Relaxed structures: Cd3Zn2Te5

One point defect at a time was put into Cd3Zn2Te5: Cd vacancy (site 1 of 2); Zn-on-Te antisite (site 3 of 3). The perfect cell has 30 atoms. Its lattice was held, and the atoms relaxed.

A neutral Cd vacancy (site 1 of 2) in Cd3Zn2Te5 (I-4m2), 30-atom cell, relaxed in r2SCAN:
{"group": "F222", "cell": {"a": 6.357, "b": 19.072, "c": 32.13}, "sites": [["Cd", "8f", 0, 0.1606, 0], ["Cd", "8g", 0, 0, 0.3043], ["Cd", "16k", 0.0003, 0.1669, 0.1961], ["Te", "4d", 0.25, 0.25, 0.75], ["Te", "8h", 0.25, 0.25, 0.1421], ["Te", "8h", 0.25, 0.25, 0.5522], ["Te", "8i", 0.25, 0.0834, 0.25], ["Te", "16k", 0.2323, 0.0764, 0.4503], ["Te", "16k", 0.2484, 0.0836, 0.8576], ["Zn", "8g", 0, 0, 0.0945], ["Zn", "16k", 0.007, 0.164, 0.4045]]}

A neutral Cd vacancy (site 1 of 2) in Cd3Zn2Te5 (I-4m2), 30-atom cell, relaxed in PBEsol:
{"group": "F222", "cell": {"a": 6.302, "b": 18.907, "c": 31.775}, "sites": [["Cd", "8h", 0.25, 0.25, 0.5545], ["Cd", "8i", 0.25, 0.0898, 0.25], ["Cd", "16k", 0.2497, 0.083, 0.4458], ["Te", "4a", 0, 0, 0], ["Te", "8f", 0, 0.1666, 0.5], ["Te", "8g", 0, 0, 0.1982], ["Te", "8g", 0, 0, 0.3914], ["Te", "16k", 0.0024, 0.1666, 0.1082], ["Te", "16k", 0.0235, 0.1757, 0.7023], ["Zn", "8h", 0.25, 0.25, 0.1567], ["Zn", "16k", 0.2414, 0.0867, 0.6552]]}

A neutral Zn-on-Te antisite (site 3 of 3) in Cd3Zn2Te5 (I-4m2), 30-atom cell, relaxed in r2SCAN:
30
Lattice="4.4954 4.4954 0 4.4954 -8.9908 0 -2.2477 -2.2477 -16.0649" pbc="T T T"
Cd -0.061 -4.479 -16.036
Cd 0.028 0 -16.035
Te 2.236 -8.941 -14.376
Te 2.229 -4.532 -14.38
Te 2.231 0.004 -14.283
Zn 2.234 -6.734 -12.859
Zn 6.689 -6.647 -12.906
Zn 2.271 -2.337 -12.905
Te -0.018 -2.25 -11.526
Te 4.474 -6.676 -11.4
Te 4.487 -2.305 -11.402
Cd 0.702 -0.017 -9.956
Cd 3.676 0.015 -9.989
Cd 4.485 -4.49 -9.547
Te 7.014 -4.633 -8.111
Te 1.956 -4.342 -8.124
Zn 2.225 0.009 -7.672
Cd 2.243 -6.727 -6.545
Cd 2.231 -2.254 -6.17
Cd 2.252 2.24 -6.166
Te 4.4 -6.707 -4.638
Te 4.575 -2.259 -4.641
Te 4.49 2.26 -4.489
Zn 4.485 -4.483 -3.155
Zn 4.473 -8.922 -3.132
Zn 4.495 -0.045 -3.132
Te 2.242 -4.477 -1.693
Te 6.727 -4.496 -1.692
Te 2.236 0.009 -1.696
Cd 6.73 -2.239 -0.004
